Relaxed structures: Ta2Nb5V5

In Ta2Nb5V5, a fraction x of the Ta atoms was replaced by Ti. Every composition used one cell of 12 atoms with 2 of these sites, and the atoms and the lattice relaxed.

Ta2Nb5V5 (P2/m), relaxed in r2SCAN (VASP):
{"group": "P2/m", "cell": {"a": 5.594, "b": 4.398, "c": 7.89, "beta": 90.63}, "sites": [["Nb", "1d", 0.5, 0, 0], ["Nb", "2m", 0.173, 0, 0.6724], ["Nb", "2m", 0.3317, 0, 0.3308], ["Ta", "1a", 0, 0, 0], ["Ta", "1f", 0, 0.5, 0.5], ["V", "1h", 0.5, 0.5, 0.5], ["V", "2n", 0.1762, 0.5, 0.1603], ["V", "2n", 0.3242, 0.5, 0.838]]}

Ta2Nb5V5 (P2/m), relaxed in PBEsol (GPAW):
{"group": "P2/m", "cell": {"a": 5.517, "b": 4.396, "c": 7.805, "beta": 90.38}, "sites": [["Nb", "1d", 0.5, 0, 0], ["Nb", "2m", 0.1722, 0, 0.6715], ["Nb", "2m", 0.3327, 0, 0.3307], ["Ta", "1a", 0, 0, 0], ["Ta", "1f", 0, 0.5, 0.5], ["V", "1h", 0.5, 0.5, 0.5], ["V", "2n", 0.1744, 0.5, 0.1606], ["V", "2n", 0.3273, 0.5, 0.8385]]}

Ta2Nb5V5 (P2/m), relaxed in optPBE-vdW (VASP):
{"group": "P2/m", "cell": {"a": 5.611, "b": 4.418, "c": 7.932, "beta": 90.67}, "sites": [["Nb", "1d", 0.5, 0, 0], ["Nb", "2m", 0.1729, 0, 0.6725], ["Nb", "2m", 0.332, 0, 0.3308], ["Ta", "1a", 0, 0, 0], ["Ta", "1f", 0, 0.5, 0.5], ["V", "1h", 0.5, 0.5, 0.5], ["V", "2n", 0.1755, 0.5, 0.1604], ["V", "2n", 0.326, 0.5, 0.8389]]}

TaTiNb5V5 (P2/m), relaxed in PBEsol (GPAW):
{"group": "P2/m", "cell": {"a": 5.489, "b": 4.396, "c": 7.771, "beta": 90.59}, "sites": [["Nb", "1d", 0.5, 0, 0], ["Nb", "2m", 0.171, 0, 0.6728], ["Nb", "2m", 0.3322, 0, 0.3287], ["Ta", "1f", 0, 0.5, 0.5], ["Ti", "1a", 0, 0, 0], ["V", "1h", 0.5, 0.5, 0.5], ["V", "2n", 0.1808, 0.5, 0.1605], ["V", "2n", 0.3191, 0.5, 0.8419]]}

TaTiNb5V5 (P2/m), relaxed in optPBE-vdW (VASP):
{"group": "P2/m", "cell": {"a": 5.571, "b": 4.433, "c": 7.891, "beta": 90.78}, "sites": [["Nb", "1d", 0.5, 0, 0], ["Nb", "2m", 0.1714, 0, 0.6738], ["Nb", "2m", 0.3316, 0, 0.3286], ["Ta", "1f", 0, 0.5, 0.5], ["Ti", "1a", 0, 0, 0], ["V", "1h", 0.5, 0.5, 0.5], ["V", "2n", 0.1821, 0.5, 0.1595], ["V", "2n", 0.3166, 0.5, 0.8428]]}
